Orthorhombic MgHf2O5 from first principles

The starting structure is that of MgTi2O5 (Cmcm), with Ti replaced by Hf.

Method
PBEsol: plane-wave DFT (VASP), gave the structure
HSE06@PBE: hybrid DFT (GPAW), at the PBEsol geometry
MACE-MPA-0: machine-learned potential, relaxed for itself
SCAN: meta-GGA DFT (VASP), at the PBEsol geometry

Computing times, on virtual CPUs of a shared server
Method | k-points | One run
PBEsol (VASP) | 7×7×2 | not given
SCAN (VASP) | 7×7×2 | not given
HSE06@PBE (GPAW) | 4×4×1 | 5.8 min on 4 CPUs
MACE-MPA-0 | n/a | under 1 s on 1 CPU
One run is the wall time to compute the 16-atom cell from scratch, at fixed geometry with those k-points, plus any analysis of its bands, orbitals and charges, which differs between methods.

Structure
The crystal is orthorhombic (Cmcm). Its primitive cell in POSCAR format:
MgHf2O5
1.0
1.9676 -5.1279 0
1.9676 5.1279 0
0 0 10.3586
O Mg Hf
10 2 4
Direct
0.6938 0.3062 0.5666
0.3062 0.6938 0.4334
0.3062 0.6938 0.0666
0.6938 0.3062 0.9334
0.951 0.049 0.6134
0.049 0.951 0.3866
0.2269 0.7731 0.75
0.7731 0.2269 0.25
0.951 0.049 0.8866
0.049 0.951 0.1134
0.8136 0.1864 0.75
0.1864 0.8136 0.25
0.137 0.863 0.5677
0.863 0.137 0.4323
0.137 0.863 0.9323
0.863 0.137 0.0677

Hf has 6 O at 1.97 to 2.22 Å; Mg has 6 O at 2.00 to 2.26 Å.

Stability
At 0 K, MACE-MPA-0 finds no imaginary vibration in a supercell of 64 atoms.

Properties
Property | Method and value
Band gap (eV) | PBEsol gives 4.84, HSE06@PBE gives 6.55, SCAN gives 5.41
Formation energy (eV/atom) | PBEsol gives −3.427, MACE-MPA-0 gives −3.485
Volume per atom (Å³) | PBEsol gives 13.06, MACE-MPA-0 gives 13.57
Bulk modulus (GPa) | MACE-MPA-0 gives 133
Harmonic-mean electron mass (m_e) | PBEsol gives 0.481

In PBEsol the gap is direct; the valence edge is mainly O p.